Relaxed structures: ScIrGa2

In ScIrGa2, one Sc atom in 8 was replaced by Ti, Zr or Ta. All runs used one cell of 32 atoms, in which the atoms and the lattice relaxed.

ScIrGa2 (P21/m), relaxed in r2SCAN+SOC:
{"group": "P2_1/m", "cell": {"a": 4.197, "b": 6.603, "c": 5.254, "beta": 113.41}, "sites": [["Ga", "4f", 0.3679, 0.5503, 0.734], ["Ir", "2e", 0.2016, 0.25, 0.4059], ["Sc", "2e", 0.0825, 0.75, 0.1657]]}

ScIrGa2 (P21/m), relaxed in HSE06:
{"group": "P2_1/m", "cell": {"a": 4.177, "b": 6.718, "c": 5.23, "beta": 113.39}, "sites": [["Ga", "4f", 0.3651, 0.5505, 0.7289], ["Ir", "2e", 0.2042, 0.25, 0.4104], ["Sc", "2e", 0.0797, 0.75, 0.1601]]}

Ti substituting for Sc in ScIrGa2 (P21/m), 1 in 8, relaxed in r2SCAN:
32
Lattice="8.395 0 -0.0432 -2.1389 -6.5593 -4.7982 -2.1389 6.5593 -4.7982" pbc="T T T"
Ga 1.997 0.334 -8.369
Ga -2.149 0.314 -8.295
Ir 4.122 1.604 -7.686
Ir -0.069 1.698 -7.672
Ir 2.044 -1.64 -6.78
Ir -2.131 -1.64 -6.651
Ga -0.028 -2.967 -6.104
Ga 4.144 -2.942 -6.087
Ga -0.028 -0.313 -6.104
Ga 4.144 -0.338 -6.087
Ga 4.156 3.602 -6.14
Ga -0.052 3.631 -6.046
Sc -2.134 -4.892 -5.596
Sc 2.046 -4.937 -5.623
Sc -2.134 1.612 -5.596
Sc 2.046 1.657 -5.623
Ti 6.24 -1.64 -4.053
Sc 2.072 -1.64 -4.004
Sc 2.051 4.919 -4.038
Sc 6.274 4.919 -4.032
Ga -0.088 -3.593 -3.558
Ga 4.214 -3.589 -3.576
Ga -0.088 0.314 -3.558
Ga 4.214 0.309 -3.576
Ga 4.136 2.945 -3.571
Ga -0.01 2.966 -3.497
Ir 2.069 1.582 -2.874
Ir 6.261 1.675 -2.888
Ir -0.023 -1.64 -1.975
Ir 4.199 -1.64 -1.983
Ga 6.295 -0.322 -1.342
Ga 2.087 -0.352 -1.248

Ti substituting for Sc in ScIrGa2 (P21/m), 1 in 8, relaxed in PBEsol:
32
Lattice="8.3768 0 -0.0458 -2.1327 -6.4865 -4.7812 -2.1327 6.4865 -4.7812" pbc="T T T"
Ga 1.997 0.328 -8.354
Ga -2.141 0.309 -8.276
Ir 4.117 1.59 -7.674
Ir -0.065 1.683 -7.658
Ir 2.04 -1.622 -6.749
Ir -2.127 -1.622 -6.625
Ga -0.028 -2.94 -6.074
Ga 4.135 -2.915 -6.059
Ga -0.028 -0.303 -6.074
Ga 4.135 -0.328 -6.059
Ga 4.148 3.559 -6.106
Ga -0.051 3.584 -6.01
Sc 2.045 -4.881 -5.616
Sc -2.13 -4.843 -5.586
Sc -2.13 1.6 -5.586
Sc 2.045 1.637 -5.616
Sc 2.067 -1.622 -3.982
Ti 6.233 -1.622 -4.035
Sc 2.049 4.865 -4.01
Sc 6.262 4.865 -4.009
Ga -0.085 -3.546 -3.559
Ga 4.206 -3.541 -3.576
Ga -0.085 0.303 -3.559
Ga 4.206 0.298 -3.576
Ga 4.13 2.915 -3.573
Ga -0.008 2.934 -3.495
Ir 2.068 1.561 -2.877
Ir 6.249 1.653 -2.893
Ir -0.02 -1.622 -1.952
Ir 4.185 -1.622 -1.962
Ga 6.281 -0.315 -1.325
Ga 2.082 -0.341 -1.229

Ti substituting for Sc in ScIrGa2 (P21/m), 1 in 8, relaxed in HSE06:
32
Lattice="8.3345 0 -0.0628 -2.1121 -6.6925 -4.7652 -2.1121 6.6925 -4.7652" pbc="T T T"
Ga 2.006 0.343 -8.295
Ga -2.109 0.317 -8.215
Ir 4.12 1.636 -7.623
Ir -0.044 1.73 -7.608
Ir 2.042 -1.673 -6.775
Ir -2.1 -1.673 -6.621
Ga -0.012 -3.028 -6.097
Ga 4.127 -3.002 -6.078
Ga -0.012 -0.318 -6.097
Ga 4.127 -0.344 -6.078
Ga 4.137 3.672 -6.141
Ga -0.048 3.709 -6.044
Sc 2.039 -5.047 -5.57
Sc 2.039 1.701 -5.57
Sc -2.101 -4.985 -5.532
Sc -2.101 1.639 -5.532
Ti 6.186 -1.673 -4.075
Sc 2.07 -1.673 -4.02
Sc 2.046 5.019 -4.046
Sc 6.241 5.019 -4.048
Ga -0.076 -3.665 -3.514
Ga 4.196 -3.66 -3.536
Ga -0.076 0.319 -3.514
Ga 4.196 0.313 -3.536
Ga 0.003 3.029 -3.45
Ga 4.118 3.003 -3.53
Ir 6.232 1.71 -2.858
Ir 2.068 1.617 -2.843
Ir -0.036 -1.673 -1.994
Ir 4.17 -1.673 -1.992
Ga 6.249 -0.326 -1.376
Ga 2.064 -0.363 -1.278

Zr substituting for Sc in ScIrGa2 (P21/m), 1 in 8, relaxed in r2SCAN:
32
Lattice="8.432 0 -0.039 -2.1508 -6.5472 -4.8231 -2.1508 6.5472 -4.8231" pbc="T T T"
Ga -2.201 0.338 -8.367
Ga 2.04 0.343 -8.388
Ir -0.073 1.64 -7.717
Ir 4.135 1.676 -7.726
Ir -2.159 -1.637 -6.796
Ir 2.054 -1.637 -6.801
Ga 4.166 -2.956 -6.152
Ga 4.166 -0.318 -6.152
Ga -0.048 -2.947 -6.112
Ga -0.048 -0.327 -6.112
Ga -0.052 3.607 -6.107
Ga 4.172 3.61 -6.103
Sc 2.054 -4.926 -5.657
Sc 2.054 1.653 -5.657
Sc -2.151 -4.906 -5.63
Sc -2.151 1.633 -5.63
Sc 2.072 -1.637 -4.054
Zr 6.287 -1.637 -4.055
Sc 6.279 4.91 -4.058
Sc 2.077 4.91 -4.018
Ga -0.026 -3.595 -3.561
Ga 4.169 -3.587 -3.59
Ga -0.026 0.321 -3.561
Ga 4.169 0.313 -3.59
Ga 4.191 2.931 -3.565
Ga -0.05 2.936 -3.544
Ir 2.077 1.633 -2.894
Ir 6.286 1.597 -2.903
Ir 4.202 -1.637 -1.955
Ir -0.002 -1.637 -1.946
Ga 2.099 -0.333 -1.284
Ga 6.323 -0.337 -1.28

Zr substituting for Sc in ScIrGa2 (P21/m), 1 in 8, relaxed in PBEsol:
32
Lattice="8.4127 0 -0.0427 -2.1437 -6.4773 -4.8024 -2.1437 6.4773 -4.8024" pbc="T T T"
Ga 2.042 0.335 -8.366
Ga -2.193 0.329 -8.345
Ir -0.068 1.621 -7.695
Ir 4.131 1.663 -7.71
Ir -2.152 -1.619 -6.753
Ir 2.051 -1.619 -6.764
Ga -0.047 -2.92 -6.074
Ga 4.158 -2.93 -6.119
Ga -0.047 -0.318 -6.074
Ga 4.158 -0.309 -6.119
Ga -0.049 3.562 -6.071
Ga 4.164 3.567 -6.067
Sc -2.144 -4.855 -5.617
Sc 2.052 -4.873 -5.645
Sc -2.144 1.617 -5.617
Sc 2.052 1.634 -5.645
Sc 2.069 -1.619 -4.028
Zr 6.275 -1.619 -4.031
Sc 2.073 4.858 -3.991
Sc 6.268 4.858 -4.035
Ga -0.022 -3.552 -3.557
Ga 4.16 -3.543 -3.588
Ga -0.022 0.313 -3.557
Ga 4.16 0.304 -3.588
Ga 4.185 2.904 -3.564
Ga -0.049 2.91 -3.543
Ir 2.076 1.618 -2.893
Ir 6.275 1.576 -2.908
Ir -0.003 -1.619 -1.927
Ir 4.192 -1.619 -1.938
Ga 2.095 -0.323 -1.268
Ga 6.308 -0.329 -1.265

Zr substituting for Sc in ScIrGa2 (P21/m), 1 in 8, relaxed in HSE06:
32
Lattice="8.3744 0 -0.057 -2.1257 -6.6715 -4.7941 -2.1257 6.6715 -4.7941" pbc="T T T"
Ga -2.159 0.351 -8.292
Ga 2.044 0.356 -8.321
Ir -0.05 1.68 -7.657
Ir 4.132 1.7 -7.672
Ir -2.136 -1.668 -6.793
Ir 2.048 -1.668 -6.802
Ga -0.04 -3.005 -6.11
Ga 4.148 -3.012 -6.147
Ga -0.04 -0.331 -6.11
Ga 4.148 -0.324 -6.147
Ga -0.042 3.681 -6.102
Ga 4.153 3.677 -6.112
Sc -2.123 -4.996 -5.57
Sc 2.049 -5.025 -5.605
Sc -2.123 1.661 -5.57
Sc 2.049 1.689 -5.605
Sc 2.068 -1.668 -4.069
Zr 6.25 -1.668 -4.086
Sc 6.246 5.004 -4.071
Sc 2.07 5.004 -4.029
Ga 4.16 -3.647 -3.556
Ga 4.16 0.311 -3.556
Ga -0.021 -3.653 -3.52
Ga -0.021 0.317 -3.52
Ga -0.033 2.985 -3.498
Ga 4.169 2.98 -3.526
Ir 6.258 1.636 -2.878
Ir 2.076 1.656 -2.862
Ir 4.174 -1.668 -1.965
Ir -0.007 -1.668 -1.946
Ga 2.084 -0.345 -1.308
Ga 6.278 -0.341 -1.318

Ta substituting for Sc in ScIrGa2 (P21/m), 1 in 8, relaxed in r2SCAN (doubtful: two programs disagree under PBEsol):
32
Lattice="8.4148 0 -0.0797 -2.1231 -6.5225 -4.7972 -2.1231 6.5225 -4.7972" pbc="T T T"
Ga 2.076 0.336 -8.387
Ga -2.131 0.3 -8.291
Ir -0.017 1.668 -7.694
Ir 4.181 1.654 -7.724
Ir 2.064 -1.631 -6.795
Ir -2.12 -1.631 -6.619
Ga 4.16 -2.942 -6.154
Ga 4.16 -0.319 -6.154
Ga -0.001 -2.949 -6.106
Ga -0.001 -0.313 -6.106
Ga -0.047 3.611 -6.064
Ga 4.186 3.585 -6.113
Sc 2.065 -4.919 -5.649
Sc -2.112 -4.844 -5.597
Sc -2.112 1.583 -5.597
Sc 2.065 1.658 -5.649
Sc 6.309 4.892 -4.093
Sc 2.095 -1.631 -4.033
Ta 6.276 -1.631 -4.018
Sc 2.075 4.892 -4.038
Ga -0.033 -3.585 -3.581
Ga 4.223 -3.562 -3.625
Ga -0.033 0.324 -3.581
Ga 4.223 0.301 -3.625
Ga 4.199 2.925 -3.589
Ga -0.008 2.961 -3.494
Ir 2.106 1.593 -2.897
Ir 6.304 1.607 -2.926
Ir -0.043 -1.631 -2.007
Ir 4.204 -1.631 -1.999
Ga 2.076 -0.349 -1.267
Ga 6.309 -0.323 -1.315

Ta substituting for Sc in ScIrGa2 (P21/m), 1 in 8, relaxed in PBEsol (doubtful: two programs disagree under PBEsol):
32
Lattice="8.3978 0 -0.0652 -2.127 -6.4522 -4.7842 -2.127 6.4522 -4.7842" pbc="T T T"
Ga 2.052 0.332 -8.362
Ga -2.144 0.297 -8.279
Ir 4.155 1.642 -7.706
Ir -0.036 1.654 -7.678
Ir 2.052 -1.613 -6.759
Ir -2.127 -1.613 -6.601
Ga -0.012 -2.923 -6.075
Ga 4.143 -2.918 -6.117
Ga -0.012 -0.303 -6.075
Ga 4.143 -0.308 -6.117
Ga 4.17 3.543 -6.072
Ga -0.05 3.564 -6.029
Sc 2.055 -4.865 -5.635
Sc -2.12 -4.801 -5.592
Sc -2.12 1.575 -5.592
Sc 2.055 1.639 -5.635
Sc 6.285 4.839 -4.053
Sc 2.081 -1.613 -4.009
Ta 6.267 -1.613 -3.994
Sc 2.065 4.839 -4.005
Ga -0.04 -3.536 -3.578
Ga 4.203 -3.515 -3.617
Ga -0.04 0.31 -3.578
Ga 4.203 0.289 -3.617
Ga 4.179 2.894 -3.578
Ga -0.017 2.929 -3.494
Ir 2.091 1.572 -2.894
Ir 6.282 1.584 -2.922
Ir -0.034 -1.613 -1.971
Ir 4.197 -1.613 -1.97
Ga 6.297 -0.317 -1.288
Ga 2.077 -0.338 -1.245

Ta substituting for Sc in ScIrGa2 (P21/m), 1 in 8, relaxed in r2SCAN+SOC:
32
Lattice="8.4078 0 -0.0817 -2.1202 -6.5377 -4.7901 -2.1202 6.5377 -4.7901" pbc="T T T"
Ga 2.076 0.335 -8.372
Ga -2.126 0.297 -8.278
Ir -0.016 1.671 -7.683
Ir 4.181 1.657 -7.713
Ir 2.064 -1.634 -6.783
Ir -2.117 -1.634 -6.598
Ga 0.002 -2.955 -6.102
Ga 4.156 -2.95 -6.148
Ga 0.002 -0.314 -6.102
Ga 4.156 -0.319 -6.148
Ga -0.047 3.62 -6.059
Ga 4.184 3.592 -6.103
Sc -2.109 -4.854 -5.589
Sc 2.065 -4.931 -5.642
Sc -2.109 1.585 -5.589
Sc 2.065 1.662 -5.642
Sc 6.305 4.903 -4.091
Sc 2.095 -1.634 -4.029
Ta 6.268 -1.634 -4.004
Sc 2.077 4.903 -4.039
Ga -0.031 -3.597 -3.576
Ga 4.219 -3.576 -3.618
Ga -0.031 0.328 -3.576
Ga 4.219 0.307 -3.618
Ga 4.196 2.934 -3.582
Ga -0.006 2.972 -3.488
Ir 2.104 1.598 -2.893
Ir 6.302 1.612 -2.923
Ir -0.047 -1.634 -2.013
Ir 4.202 -1.634 -2.005
Ga 2.074 -0.352 -1.269
Ga 6.304 -0.323 -1.313

Ta substituting for Sc in ScIrGa2 (P21/m), 1 in 8, relaxed in HSE06:
32
Lattice="8.3693 0 -0.1001 -2.0997 -6.6275 -4.7711 -2.0997 6.6275 -4.7711" pbc="T T T"
Ga 2.082 0.35 -8.33
Ga -2.089 0.32 -8.231
Ir 4.181 1.67 -7.674
Ir 0.01 1.707 -7.649
Ir 2.067 -1.657 -6.792
Ir -2.091 -1.657 -6.644
Ga 0.008 -2.999 -6.106
Ga 4.16 -2.987 -6.147
Ga 0.008 -0.315 -6.106
Ga 4.16 -0.327 -6.147
Ga 4.173 3.642 -6.129
Ga -0.038 3.673 -6.061
Sc 2.061 -5.004 -5.608
Sc 2.061 1.69 -5.608
Sc -2.081 -4.93 -5.544
Sc -2.081 1.616 -5.544
Sc 2.093 -1.657 -4.053
Ta 6.244 -1.657 -4.082
Sc 6.283 4.971 -4.096
Sc 2.083 4.971 -4.042
Ga 4.223 -3.606 -3.591
Ga 4.223 0.292 -3.591
Ga 4.182 2.963 -3.559
Ga -0.035 -3.627 -3.54
Ga -0.035 0.314 -3.54
Ga 0.011 2.993 -3.46
Ir 2.11 1.607 -2.878
Ir 6.281 1.644 -2.903
Ir -0.044 -1.657 -1.99
Ir 4.172 -1.657 -1.989
Ga 6.272 -0.328 -1.358
Ga 2.061 -0.359 -1.29
